Relaxed structures: AuCoF6

In a sheet of AuCoF6, one Co atom in 4 was replaced by Ni or Rh. All runs used one cell of 32 atoms, in which the atoms and the in-plane lattice relaxed.

A sheet of AuCoF6, spin-polarized, relaxed in HSE06:
32
Lattice="-0.2529 -11.0509 0 9.7957 5.8582 0 0 0 16.209" pbc="T T F"
F 3.838 -5.25 6.609
F 8.673 -5.083 6.609
F 3.965 0.276 6.609
F 8.799 0.442 6.609
F 1.266 -6.782 7.241
F 6.1 -6.616 7.241
F 1.392 -1.257 7.241
F 6.227 -1.091 7.241
F 0.837 -9.388 7.503
F 0.964 -3.863 7.503
F 5.798 -3.697 7.503
F 5.925 1.829 7.503
Au 2.228 -8.205 8.105
Co -0.126 -5.525 8.105
Co 4.708 -5.359 8.105
Au 2.354 -2.68 8.105
Au 7.189 -2.513 8.105
Co 0 0 8.105
Co 4.835 0.166 8.105
Au 7.315 3.012 8.105
F 3.618 -7.022 8.706
F 3.745 -1.496 8.706
F 8.579 -1.33 8.706
F 8.706 4.196 8.706
F 3.316 -4.102 8.968
F 8.151 -3.936 8.968
F 3.443 1.423 8.968
F 8.277 1.59 8.968
F 0.744 -5.635 9.6
F 5.578 -5.469 9.6
F 0.87 -0.11 9.6
F 5.705 0.057 9.6

A sheet of AuCoF6, spin-polarized, relaxed in HSEsol:
32
Lattice="-0.3585 -10.8849 0 9.6031 5.8681 0 0 0 16.209" pbc="T T F"
F 3.615 -5.059 6.651
F 8.327 -4.847 6.651
F 3.795 0.383 6.651
F 8.507 0.596 6.651
F 1.159 -6.665 7.184
F 5.871 -6.452 7.184
F 1.338 -1.223 7.184
F 6.05 -1.01 7.184
F 0.693 -9.23 7.531
F 0.872 -3.787 7.531
F 5.584 -3.574 7.531
F 5.763 1.868 7.531
Au 2.087 -8.057 8.105
Co -0.179 -5.442 8.105
Co 4.533 -5.23 8.105
Au 2.266 -2.615 8.105
Au 6.978 -2.402 8.105
Co 0 0 8.105
Co 4.712 0.213 8.105
Au 7.158 3.04 8.105
F 3.482 -6.885 8.678
F 3.661 -1.442 8.678
F 8.373 -1.23 8.678
F 8.552 4.213 8.678
F 3.194 -4.007 9.025
F 7.906 -3.794 9.025
F 3.373 1.436 9.025
F 8.085 1.648 9.025
F 0.738 -5.613 9.558
F 5.45 -5.4 9.558
F 0.917 -0.17 9.558
F 5.629 0.043 9.558

Ni substituting for Co in a sheet of AuCoF6, 1 in 4, spin-polarized, relaxed in HSE06:
32
Lattice="-0.3277 -10.9424 0 9.7244 5.8596 0 0 0 16.209" pbc="T T F"
F 3.688 -5.116 6.607
F 8.485 -4.904 6.644
F 3.926 0.323 6.64
F 8.644 0.53 6.639
F 1.163 -6.753 7.192
F 5.963 -6.509 7.184
F 1.265 -1.17 7.229
F 6.167 -1.093 7.231
F 0.74 -9.351 7.52
F 0.883 -3.779 7.508
F 5.744 -3.669 7.476
F 5.898 1.846 7.53
Au 2.122 -8.143 8.11
Co -0.164 -5.471 8.105
Co 4.595 -5.271 8.077
Au 2.252 -2.579 8.123
Au 7.145 -2.504 8.086
Ni 0 0 8.105
Co 4.802 0.188 8.132
Au 7.274 3.06 8.099
F 3.499 -6.929 8.679
F 3.652 -1.414 8.734
F 8.514 -1.304 8.701
F 8.657 4.268 8.689
F 3.229 -3.99 8.978
F 8.132 -3.913 8.98
F 3.434 1.426 9.025
F 8.233 1.67 9.017
F 0.753 -5.613 9.57
F 5.471 -5.406 9.569
F 0.911 -0.179 9.565
F 5.708 0.034 9.602

Ni substituting for Co in a sheet of AuCoF6, 1 in 4, spin-polarized, relaxed in PBEsol:
32
Lattice="-0.3235 -10.8313 0 9.5685 5.8014 0 0 0 16.209" pbc="T T F"
F 3.595 -5.103 6.604
F 8.484 0.467 6.633
F 8.28 -4.816 6.663
F 3.817 0.258 6.657
F 5.883 -6.385 7.146
F 1.197 -6.622 7.189
F 1.24 -1.104 7.185
F 6.111 -1.025 7.223
F 5.596 -3.605 7.431
F 0.683 -9.239 7.494
F 0.79 -3.711 7.47
F 5.734 1.838 7.473
Au 2.099 -8.06 8.131
Co -0.162 -5.416 8.105
Co 4.517 -5.206 8.072
Au 2.198 -2.54 8.126
Au 7.047 -2.49 8.083
Ni 0 0 8.105
Co 4.728 0.176 8.137
Au 7.146 3.03 8.078
F 3.511 -6.867 8.736
F 8.455 -1.319 8.739
F 8.562 4.209 8.715
F 3.649 -1.425 8.778
F 3.134 -4.005 8.986
F 8.005 -3.926 9.024
F 8.048 1.592 9.02
F 3.362 1.355 9.063
F 0.965 -0.213 9.546
F 0.761 -5.497 9.576
F 5.428 -5.288 9.552
F 5.651 0.073 9.605

Ni substituting for Co in a sheet of AuCoF6, 1 in 4, spin-polarized, relaxed in r2SCAN:
32
Lattice="-0.4086 -10.8744 0 9.4685 5.9027 0 0 0 16.209" pbc="T T F"
F 3.415 -5.024 6.653
F 8.067 -4.76 6.688
F 3.688 0.376 6.692
F 8.283 0.624 6.675
F 1.092 -6.677 7.126
F 5.723 -6.394 7.097
F 5.977 -1.003 7.149
F 1.224 -1.128 7.158
F 0.586 -9.267 7.504
F 0.758 -3.722 7.501
F 5.453 -3.562 7.456
F 5.661 1.902 7.503
Au 1.995 -8.075 8.121
Co -0.204 -5.437 8.105
Co 4.402 -5.196 8.076
Au 2.162 -2.543 8.132
Au 6.897 -2.428 8.077
Ni 0 0 8.105
Co 4.658 0.224 8.133
Au 7.065 3.104 8.088
F 3.399 -6.873 8.706
F 8.302 -1.249 8.708
F 8.474 4.296 8.705
F 3.607 -1.409 8.753
F 3.082 -3.969 9.06
F 7.836 -3.843 9.051
F 3.337 1.422 9.112
F 7.968 1.706 9.083
F 0.777 -5.595 9.534
F 5.372 -5.347 9.517
F 0.993 -0.212 9.521
F 5.645 0.052 9.556

Ni substituting for Co in a sheet of AuCoF6, 1 in 4, spin-polarized, relaxed in HSEsol:
32
Lattice="-0.4241 -10.7673 0 9.5629 5.8563 0 0 0 16.209" pbc="T T F"
F 3.5 -4.934 6.646
F 8.194 -4.674 6.686
F 3.781 0.416 6.676
F 8.399 0.663 6.675
F 1.083 -6.618 7.146
F 5.772 -6.336 7.138
F 1.222 -1.129 7.186
F 6.023 -1.004 7.182
F 0.608 -9.175 7.546
F 0.792 -3.694 7.541
F 5.545 -3.536 7.509
F 5.749 1.884 7.557
Au 2.001 -7.988 8.109
Co -0.212 -5.384 8.105
Co 4.441 -5.14 8.079
Au 2.176 -2.516 8.125
Au 6.963 -2.395 8.084
Ni 0 0 8.105
Co 4.698 0.229 8.13
Au 7.137 3.077 8.1
F 3.39 -6.795 8.652
F 3.593 -1.375 8.7
F 8.347 -1.217 8.668
F 8.53 4.264 8.663
F 3.116 -3.907 9.027
F 7.917 -3.782 9.023
F 3.367 1.425 9.071
F 8.056 1.707 9.063
F 0.739 -5.574 9.534
F 5.358 -5.327 9.533
F 0.944 -0.237 9.523
F 5.639 0.023 9.563

Rh substituting for Co in a sheet of AuCoF6, 1 in 4, spin-polarized, relaxed in HSE06:
32
Lattice="-0.3818 -10.8871 0 9.8053 5.8847 0 0 0 16.209" pbc="T T F"
F 8.294 -4.583 6.611
F 3.95 0.423 6.629
F 8.735 0.629 6.622
F 3.648 -5.053 6.652
F 1.281 -1.176 7.141
F 1.156 -6.715 7.201
F 5.949 -6.416 7.159
F 6.199 -1.047 7.171
F 0.707 -9.311 7.507
F 5.945 1.892 7.515
F 0.852 -3.728 7.597
F 5.69 -3.589 7.557
Au 2.105 -8.106 8.133
Co -0.191 -5.444 8.105
Co 4.581 -5.207 8.105
Au 2.27 -2.549 8.137
Au 7.154 -2.454 8.072
Rh 0 0 8.105
Co 4.843 0.205 8.104
Au 7.318 3.103 8.076
F 8.572 -1.274 8.612
F 3.479 -6.894 8.694
F 3.734 -1.413 8.652
F 8.716 4.309 8.702
F 3.225 -3.955 9.038
F 8.268 1.713 9.008
F 8.143 -3.826 9.068
F 3.474 1.414 9.05
F 0.689 -5.632 9.587
F 5.474 -5.426 9.58
F 1.129 -0.42 9.598
F 5.775 0.05 9.557

Rh substituting for Co in a sheet of AuCoF6, 1 in 4, spin-polarized, relaxed in PBEsol:
32
Lattice="-0.2753 -10.847 0 9.6748 5.774 0 0 0 16.209" pbc="T T F"
F 3.66 -5.145 6.621
F 8.269 -4.838 6.611
F 8.664 0.43 6.602
F 3.814 0.255 6.694
F 5.943 -6.428 7.119
F 1.268 -1.158 7.169
F 6.145 -1.02 7.197
F 1.234 -6.655 7.25
F 5.645 -3.622 7.422
F 0.728 -9.283 7.476
F 0.862 -3.743 7.515
F 5.802 1.794 7.45
Au 7.216 3.016 8.033
Co -0.138 -5.423 8.105
Co 4.606 -5.239 8.075
Au 7.104 -2.493 8.055
Rh 0 0 8.105
Co 4.793 0.166 8.134
Au 2.184 -8.089 8.176
Au 2.295 -2.58 8.154
F 8.538 -1.33 8.694
F 8.671 4.21 8.733
F 3.598 -6.867 8.759
F 3.755 -1.451 8.787
F 3.254 -4.052 9.012
F 8.131 -3.915 9.04
F 8.166 1.582 8.959
F 3.457 1.355 9.09
F 5.586 -5.328 9.515
F 0.735 -5.503 9.607
F 1.131 -0.235 9.598
F 5.74 0.072 9.588

Rh substituting for Co in a sheet of AuCoF6, 1 in 4, spin-polarized, relaxed in r2SCAN:
32
Lattice="-0.3934 -10.8704 0 9.5532 5.8949 0 0 0 16.209" pbc="T T F"
F 7.991 -4.67 6.633
F 8.414 0.64 6.65
F 3.438 -5.033 6.674
F 3.67 0.394 6.733
F 5.744 -6.407 7.061
F 1.252 -1.168 7.13
F 5.997 -0.979 7.11
F 1.115 -6.688 7.162
F 0.611 -9.28 7.488
F 5.457 -3.543 7.459
F 5.711 1.88 7.472
F 0.798 -3.728 7.561
Au 6.924 -2.412 8.047
Au 7.113 3.102 8.049
Co -0.197 -5.435 8.105
Co 4.455 -5.202 8.077
Rh 0 0 8.105
Co 4.704 0.226 8.132
Au 2.047 -8.077 8.16
Au 2.236 -2.563 8.162
F 8.362 -1.247 8.648
F 3.449 -6.856 8.737
F 8.549 4.305 8.721
F 3.703 -1.432 8.75
F 8.045 1.713 9.047
F 3.163 -3.996 9.099
F 7.908 -3.807 9.079
F 3.416 1.431 9.148
F 5.49 -5.37 9.476
F 5.722 0.058 9.535
F 0.746 -5.616 9.559
F 1.168 -0.305 9.576

Rh substituting for Co in a sheet of AuCoF6, 1 in 4, spin-polarized, relaxed in HSEsol:
32
Lattice="-0.4356 -10.7263 0 9.6399 5.852 0 0 0 16.209" pbc="T T F"
F 8.057 -4.427 6.649
F 3.497 -4.926 6.682
F 3.803 0.485 6.674
F 8.513 0.717 6.653
F 5.793 -6.285 7.123
F 1.257 -1.15 7.123
F 6.057 -0.976 7.135
F 1.098 -6.598 7.167
F 0.617 -9.154 7.515
F 5.808 1.902 7.526
F 0.793 -3.662 7.623
F 5.513 -3.485 7.568
Au 2.019 -7.969 8.131
Co -0.218 -5.363 8.105
Co 4.459 -5.109 8.104
Au 2.221 -2.505 8.145
Au 6.984 -2.37 8.064
Rh 0 0 8.105
Co 4.745 0.234 8.105
Au 7.185 3.095 8.078
F 3.691 -1.389 8.641
F 8.412 -1.213 8.586
F 3.396 -6.776 8.683
F 8.587 4.279 8.694
F 8.106 1.724 9.042
F 3.147 -3.898 9.074
F 7.948 -3.724 9.086
F 3.411 1.41 9.086
F 5.401 -5.36 9.535
F 5.707 0.052 9.527
F 0.691 -5.592 9.556
F 1.147 -0.447 9.56
